Relaxed structures: MgTiSiO5

In MgTiSiO5, every Ti atom was replaced by Zr, Sn or Hf. Each began in the structure of MgTiSiO5, and the atoms and the lattice relaxed within its symmetry.

MgTiSiO5 (Cc), relaxed in r2SCAN:
{"group": "Cc", "cell": {"a": 6.817, "b": 8.14, "c": 7.073, "beta": 115.12}, "sites": [["Mg", "4a", 0.4472, 0.3229, 0.447], ["O", "4a", 0.0678, 0.053, 0.5464], ["O", "4a", 0.1986, 0.4923, 0.7665], ["O", "4a", 0.2745, 0.2118, 0.0028], ["O", "4a", 0.3826, 0.0849, 0.3819], ["O", "4a", 0.425, 0.2452, 0.7136], ["Si", "4a", 0.3637, 0.3418, 0.8833], ["Ti", "4a", 0.3803, 0.0111, 0.645]]}

MgTiSiO5 (Cc), relaxed in PBEsol:
{"group": "Cc", "cell": {"a": 6.814, "b": 8.148, "c": 7.072, "beta": 115.13}, "sites": [["Mg", "4a", 0.4456, 0.3229, 0.4449], ["O", "4a", 0.0687, 0.053, 0.5474], ["O", "4a", 0.1985, 0.493, 0.7663], ["O", "4a", 0.2746, 0.2113, 0.0045], ["O", "4a", 0.3832, 0.0837, 0.3823], ["O", "4a", 0.4252, 0.2446, 0.7129], ["Si", "4a", 0.3635, 0.3414, 0.8834], ["Ti", "4a", 0.3802, 0.0113, 0.6449]]}

MgTiSiO5 (Cc), relaxed in r2SCAN+D3(BJ):
{"group": "Cc", "cell": {"a": 6.773, "b": 8.141, "c": 7.025, "beta": 115.03}, "sites": [["Mg", "4a", 0.4458, 0.3245, 0.4444], ["O", "4a", 0.0683, 0.0541, 0.5513], ["O", "4a", 0.1996, 0.4934, 0.769], ["O", "4a", 0.2733, 0.2109, 0.0035], ["O", "4a", 0.3829, 0.0853, 0.3842], ["O", "4a", 0.4263, 0.2474, 0.7141], ["Si", "4a", 0.3635, 0.3418, 0.8851], ["Ti", "4a", 0.38, 0.0158, 0.6349]]}

MgZrSiO5 (Cc), relaxed in PBEsol:
{"group": "Cc", "cell": {"a": 7.013, "b": 8.317, "c": 7.358, "beta": 113.87}, "sites": [["Mg", "4a", 0.4508, 0.3311, 0.4558], ["O", "4a", 0.0612, 0.0589, 0.5476], ["O", "4a", 0.2097, 0.4991, 0.2819], ["O", "4a", 0.2682, 0.2073, 0.9824], ["O", "4a", 0.3858, 0.1037, 0.3828], ["O", "4a", 0.4216, 0.2602, 0.7119], ["Si", "4a", 0.3613, 0.346, 0.8822], ["Zr", "4a", 0.3809, 0.0154, 0.642]]}

MgSnSiO5 (Cc), relaxed in PBEsol:
{"group": "Cc", "cell": {"a": 6.962, "b": 8.337, "c": 7.227, "beta": 114.58}, "sites": [["Mg", "4a", 0.4467, 0.3293, 0.4521], ["O", "4a", 0.0614, 0.0535, 0.5494], ["O", "4a", 0.2084, 0.4952, 0.7746], ["O", "4a", 0.2679, 0.2114, 0.9908], ["O", "4a", 0.3791, 0.1021, 0.3807], ["O", "4a", 0.4289, 0.2522, 0.7164], ["Si", "4a", 0.3651, 0.3429, 0.8836], ["Sn", "4a", 0.3821, 0.0111, 0.6389]]}

MgHfSiO5 (Cc), relaxed in r2SCAN+D3(BJ):
{"group": "Cc", "cell": {"a": 6.979, "b": 8.266, "c": 7.328, "beta": 114.16}, "sites": [["Hf", "4a", 0.381, 0.0143, 0.6403], ["Mg", "4a", 0.4497, 0.3302, 0.4559], ["O", "4a", 0.0614, 0.058, 0.548], ["O", "4a", 0.2091, 0.4997, 0.78], ["O", "4a", 0.2691, 0.2084, 0.9838], ["O", "4a", 0.3845, 0.1032, 0.3823], ["O", "4a", 0.4225, 0.2587, 0.7137], ["Si", "4a", 0.3623, 0.3458, 0.8825]]}

MgHfSiO5 (Cc), held on the lattice of MgTiSiO5, relaxed in r2SCAN (doubtful: two programs disagree under PBEsol):
{"group": "Cc", "cell": {"a": 6.82, "b": 8.139, "c": 7.076, "beta": 115.13}, "sites": [["Hf", "4a", 0.3799, 0.0202, 0.6395], ["Mg", "4a", 0.4506, 0.3352, 0.4513], ["O", "4a", 0.06, 0.0641, 0.5679], ["O", "4a", 0.212, 0.4978, 0.2746], ["O", "4a", 0.2589, 0.2022, 0.9746], ["O", "4a", 0.3832, 0.1094, 0.3775], ["O", "4a", 0.4341, 0.2637, 0.7168], ["Si", "4a", 0.3608, 0.3438, 0.8845]]}

MgHfSiO5 (Cc), held on the lattice of MgTiSiO5, relaxed in PBEsol (doubtful: two programs disagree under PBEsol):
{"group": "Cc", "cell": {"a": 6.816, "b": 8.148, "c": 7.073, "beta": 115.15}, "sites": [["Hf", "4a", 0.3795, 0.0207, 0.6395], ["Mg", "4a", 0.4495, 0.3356, 0.4498], ["O", "4a", 0.0601, 0.0645, 0.5699], ["O", "4a", 0.2115, 0.498, 0.2733], ["O", "4a", 0.2584, 0.2007, 0.9748], ["O", "4a", 0.3838, 0.1092, 0.3775], ["O", "4a", 0.4362, 0.2632, 0.717], ["Si", "4a", 0.3606, 0.343, 0.8847]]}
